Relaxed structures: MnAl12

The amount of Tl in MnAl12 was varied, by putting it in place of one Al atom in cells of 26 and 13 atoms. In each cell the atoms and the lattice relaxed.

MnAl12 (Im-3), relaxed in SCAN (VASP):
{"group": "Im-3", "cell": {"a": 7.4}, "sites": [["Al", "24g", 0, 0.3072, 0.1836], ["Mn", "2a", 0, 0, 0]]}

MnAl12 (Im-3), relaxed in MS-PBEl (VASP):
{"group": "Im-3", "cell": {"a": 7.457}, "sites": [["Al", "24g", 0, 0.3069, 0.1843], ["Mn", "2a", 0, 0, 0]]}

MnAl12 (Im-3), relaxed in BLYP (SIESTA):
{"group": "Im-3", "cell": {"a": 7.616}, "sites": [["Al", "24g", 0, 0.3016, 0.1899], ["Mn", "2a", 0, 0, 0]]}

Tl substituting for Al in MnAl12 (Im-3), 4.17% Tl, relaxed in r2SCAN (our DFT code):
26
Lattice="0 0 -7.503 -0.0316 7.446 0 7.4981 -0.0318 0" pbc="T T T"
Al -0.002 2.268 -6.068
Al 0.009 5.176 -6.1
Al 2.343 3.717 -6.011
Al 5.157 3.756 -5.929
Al 3.735 5.979 -5.152
Al 1.373 7.431 -5.238
Al 6.093 7.394 -5.199
Al 3.688 1.451 -5.091
Al 1.449 2.337 -3.751
Al 6.003 2.279 -3.751
Mn 3.743 3.711 -3.751
Al 1.483 5.108 -3.751
Al 6.03 5.101 -3.751
Al 3.688 1.451 -2.412
Al 3.735 5.979 -2.351
Al 1.373 7.431 -2.265
Al 6.093 7.394 -2.304
Al 5.157 3.756 -1.574
Al 2.343 3.717 -1.492
Al -0.002 2.268 -1.435
Al 0.009 5.176 -1.403
Al 2.15 1.411 0
Tl 5.057 1.386 0
Al 2.268 6.04 0
Al 5.239 5.967 0
Mn 0.027 7.397 0

Tl substituting for Al in MnAl12 (Im-3), 4.17% Tl, relaxed in PBEsol (our DFT code):
26
Lattice="0 0 -7.5041 -0.0338 7.4489 0 7.5007 -0.0339 0" pbc="T T T"
Al -0.007 2.276 -6.078
Al 0.009 5.173 -6.106
Al 2.351 3.718 -6.02
Al 5.151 3.754 -5.941
Al 1.366 7.433 -5.232
Al 6.097 7.397 -5.196
Al 3.687 1.446 -5.089
Al 3.736 5.986 -5.147
Al 1.44 2.342 -3.752
Al 6.009 2.284 -3.752
Mn 3.744 3.71 -3.752
Al 1.477 5.103 -3.752
Al 6.038 5.093 -3.752
Al 3.687 1.446 -2.416
Al 3.736 5.986 -2.358
Al 1.366 7.433 -2.272
Al 6.097 7.397 -2.308
Al 5.151 3.754 -1.563
Al 2.351 3.718 -1.484
Al -0.007 2.276 -1.426
Al 0.009 5.173 -1.398
Al 2.153 1.408 0
Tl 5.052 1.373 0
Al 5.236 5.974 0
Al 2.277 6.051 0
Mn 0.028 7.397 0

Tl substituting for Al in MnAl12 (Im-3), 4.17% Tl, relaxed in MS-PBEl (VASP):
26
Lattice="0 0 -7.5336 -0.0352 7.4826 0 7.5348 -0.0354 0" pbc="T T T"
Al 7.521 2.264 -6.108
Al 2.365 3.734 -6.059
Al 0.01 5.187 -6.135
Al 5.169 3.766 -5.977
Al 3.755 6.024 -5.164
Al 6.124 7.43 -5.208
Al 1.366 7.47 -5.241
Al 3.703 1.443 -5.109
Al 6.048 2.294 -3.767
Al 1.433 2.36 -3.767
Mn 3.765 3.715 -3.767
Al 1.477 5.125 -3.767
Al 6.082 5.109 -3.767
Al 3.703 1.443 -2.425
Al 3.755 6.024 -2.37
Al 6.124 7.43 -2.326
Al 1.366 7.47 -2.293
Al 5.169 3.766 -1.557
Al 2.365 3.734 -1.475
Al 7.521 2.264 -1.426
Al 0.01 5.187 -1.398
Al 2.164 1.411 0
Tl 5.078 1.364 0
Al 5.244 6 0
Al 2.302 6.087 0
Mn 0.02 7.434 0

Tl substituting for Al in MnAl12 (Im-3), 4.17% Tl, relaxed in HSE06 (our DFT code):
26
Lattice="0 0 -7.5021 -0.0325 7.4545 0 7.502 -0.0326 0" pbc="T T T"
Al -0.009 2.278 -6.076
Al 0.011 5.177 -6.105
Al 2.348 3.72 -6.02
Al 5.154 3.758 -5.939
Al 1.369 7.439 -5.229
Al 6.099 7.404 -5.192
Al 3.687 1.45 -5.088
Al 3.739 5.99 -5.147
Al 1.438 2.346 -3.751
Al 6.01 2.283 -3.751
Mn 3.747 3.712 -3.751
Al 1.481 5.109 -3.751
Al 6.044 5.099 -3.751
Al 3.687 1.45 -2.414
Al 3.739 5.99 -2.355
Al 1.369 7.439 -2.273
Al 6.099 7.404 -2.31
Al 5.154 3.758 -1.564
Al 2.348 3.72 -1.482
Al -0.009 2.278 -1.426
Al 0.011 5.177 -1.397
Al 2.147 1.407 0
Tl 5.05 1.372 0
Al 5.237 5.979 0
Al 2.283 6.053 0
Mn 0.033 7.405 0

Tl substituting for Al in MnAl12 (Im-3), 4.17% Tl, relaxed in BLYP (SIESTA):
26
Lattice="0 0 -7.74 -0.0433 7.6561 0 7.728 -0.0434 0" pbc="T T T"
Al 0.016 5.338 -6.251
Al 7.709 2.273 -6.216
Al 2.378 3.815 -6.167
Al 5.356 3.87 -6.054
Al 3.848 6.125 -5.356
Al 1.447 7.632 -5.441
Al 6.246 7.592 -5.393
Al 3.772 1.512 -5.253
Al 6.154 2.279 -3.87
Al 1.485 2.367 -3.87
Mn 3.857 3.811 -3.87
Al 1.561 5.288 -3.87
Al 6.19 5.298 -3.87
Al 3.772 1.512 -2.487
Al 3.848 6.125 -2.384
Al 1.447 7.632 -2.299
Al 6.246 7.592 -2.347
Al 5.356 3.87 -1.686
Al 2.378 3.815 -1.573
Al 7.709 2.273 -1.524
Al 0.016 5.338 -1.489
Al 2.155 1.501 0
Tl 5.172 1.46 0
Al 5.439 6.081 0
Al 2.318 6.157 0
Mn 0.055 7.571 0

Tl substituting for Al in MnAl12 (Im-3), 8.33% Tl, relaxed in r2SCAN (our DFT code):
13
Lattice="-3.8178 3.7642 3.7978 3.8178 -3.7642 3.7978 3.7524 3.6984 -3.7978" pbc="T T T"
Al 2.383 3.688 -1.479
Al 2.189 1.419 0
Tl 5.122 1.372 0
Al 0.002 2.292 1.449
Al -0.069 5.182 1.353
Al 2.383 3.688 1.479
Al 1.436 0.034 2.196
Al 3.82 -1.472 2.349
Al 3.749 1.418 2.445
Al -1.497 2.318 3.798
Al 1.485 2.267 3.798
Mn -3.744 3.717 3.798
Al 1.436 0.034 5.4

Tl substituting for Al in MnAl12 (Im-3), 8.33% Tl, relaxed in PBEsol (our DFT code):
13
Lattice="-3.8147 3.7653 3.7927 3.8147 -3.7653 3.7927 3.752 3.7022 -3.7927" pbc="T T T"
Al 2.392 3.694 -1.466
Al 2.197 1.408 0
Tl 5.115 1.357 0
Al -0.067 5.181 1.347
Al 0 2.302 1.434
Al 2.392 3.694 1.466
Al 1.426 0.033 2.213
Al 3.815 -1.463 2.359
Al 3.748 1.415 2.446
Al -1.484 2.332 3.793
Al 1.474 2.279 3.793
Mn -3.737 3.713 3.793
Al 1.426 0.033 5.373

Tl substituting for Al in MnAl12 (Im-3), 8.33% Tl, relaxed in SCAN (VASP):
13
Lattice="-3.8051 3.7531 3.7751 3.8051 -3.7531 3.7751 3.74 3.6876 -3.7751" pbc="T T T"
Al 2.381 3.683 -1.454
Tl 5.112 1.344 0
Al 2.2 1.394 0
Al -0.067 5.155 1.34
Al -0.004 2.304 1.417
Al 2.381 3.683 1.454
Al 1.412 0.029 2.218
Al 3.802 -1.45 2.358
Al 3.739 1.402 2.435
Al -1.465 2.326 3.775
Al 1.451 2.281 3.775
Mn -3.718 3.698 3.775
Al 1.412 0.029 5.333

Tl substituting for Al in MnAl12 (Im-3), 8.33% Tl, relaxed in MS-PBEl (VASP):
13
Lattice="-3.8292 3.7846 3.8099 3.8292 -3.7846 3.8099 3.7646 3.7194 -3.8099" pbc="T T T"
Al 2.4 3.713 -1.462
Al 2.211 1.409 0
Tl 5.141 1.353 0
Al -0.003 2.33 1.433
Al -0.067 5.2 1.352
Al 2.4 3.713 1.462
Al 1.426 0.033 2.235
Al 3.826 -1.455 2.377
Al 3.762 1.415 2.457
Al -1.471 2.346 3.81
Al 1.461 2.295 3.81
Mn -3.753 3.717 3.81
Al 1.426 0.033 5.385

Tl substituting for Al in MnAl12 (Im-3), 8.33% Tl, relaxed in HSE06 (our DFT code):
13
Lattice="-3.8167 3.7699 3.7914 3.8167 -3.7699 3.7914 3.7542 3.7069 -3.7914" pbc="T T T"
Al 2.39 3.698 -1.465
Al 2.19 1.411 0
Tl 5.115 1.359 0
Al -0.068 5.189 1.347
Al 0.001 2.306 1.435
Al 2.39 3.698 1.465
Al 1.43 0.034 2.211
Al 3.817 -1.464 2.357
Al 3.749 1.419 2.444
Al -1.482 2.329 3.791
Al 1.475 2.282 3.791
Mn -3.731 3.716 3.791
Al 1.43 0.034 5.372

Tl substituting for Al in MnAl12 (Im-3), 8.33% Tl, relaxed in BLYP (SIESTA):
13
Lattice="-3.9592 3.8888 3.9522 3.9592 -3.8888 3.9522 3.8672 3.7963 -3.9522" pbc="T T T"
Al 2.426 3.784 -1.62
Tl 5.257 1.475 0
Al 2.175 1.567 0
Al -0.093 5.357 1.413
Al -0.012 2.346 1.584
Al 2.426 3.784 1.62
Al 1.554 0.04 2.182
Al 3.947 -1.543 2.368
Al 3.866 1.468 2.539
Al -1.578 2.291 3.952
Al 1.55 2.269 3.952
Mn -3.83 3.789 3.952
Al 1.554 0.04 5.722
